Relaxed structures: YTaSi2

Films of YTaSi2 with (010) faces were cut to different thicknesses. Each has the bulk's composition, and bare surfaces. Indices refer to the conventional cell of the ordered crystal (Pmc21). The in-plane lattice was held at the bulk's, and all atoms relaxed.

YTaSi2 (Pmc21), relaxed in PBEsol (VASP):
{"group": "Pmc2_1", "cell": {"a": 3.784, "b": 5.3, "c": 6.947}, "sites": [["Si", "2a", 0, 0.3737, 0.0391], ["Si", "2b", 0.5, 0.1075, 0.9569], ["Ta", "2a", 0, 0.1233, 0.6784], ["Y", "2b", 0.5, 0.3754, 0.3256]]}

The (010) surface of YTaSi2 (Pmc21), 5.3 Å film, relaxed in PBEsol (VASP):
8
Lattice="6.9474 0 0 0 3.7841 0 0 0 16.98" pbc="T T F"
Si 3.384 0 6.408
Y 1.062 1.892 6.451
Si 3.777 1.892 7.864
Ta 5.671 0 8.024
Ta 2.198 0 8.956
Si 0.304 1.892 9.116
Y 4.536 1.892 10.529
Si 6.858 0 10.572

The (010) surface of YTaSi2 (Pmc21), 10.6 Å film, relaxed in PBEsol (VASP):
16
Lattice="6.9474 0 0 0 3.7841 0 0 0 22.2803" pbc="T T F"
Si 3.385 0 6.424
Y 1.098 1.892 6.407
Si 3.714 1.892 7.841
Ta 5.7 0 7.977
Si 0.333 1.892 9.035
Ta 2.207 0 9.138
Y 4.667 1.892 10.428
Si 6.686 0 10.491
Si 3.212 0 11.789
Y 1.193 1.892 11.852
Ta 5.681 0 13.143
Si 3.806 1.892 13.245
Ta 2.227 0 14.303
Si 0.241 1.892 14.439
Si 6.858 0 15.856
Y 4.572 1.892 15.873

The (010) surface of YTaSi2 (Pmc21), 15.9 Å film, relaxed in PBEsol (VASP):
24
Lattice="6.9474 0 0 0 3.7841 0 0 0 27.5806" pbc="T T F"
Si 3.378 0 6.428
Y 1.094 1.892 6.403
Si 3.712 1.892 7.841
Ta 5.692 0 7.97
Si 0.325 1.892 9.03
Ta 2.205 0 9.138
Y 4.667 1.892 10.435
Si 6.687 0 10.484
Si 3.209 0 11.799
Y 1.213 1.892 11.815
Ta 5.718 0 13.143
Si 3.784 1.892 13.209
Ta 2.244 0 14.438
Si 0.31 1.892 14.372
Si 6.682 0 15.782
Y 4.687 1.892 15.766
Si 3.213 0 17.097
Y 1.193 1.892 17.145
Ta 5.679 0 18.443
Si 3.799 1.892 18.55
Ta 2.218 0 19.611
Si 0.238 1.892 19.74
Si 6.852 0 21.152
Y 4.568 1.892 21.178
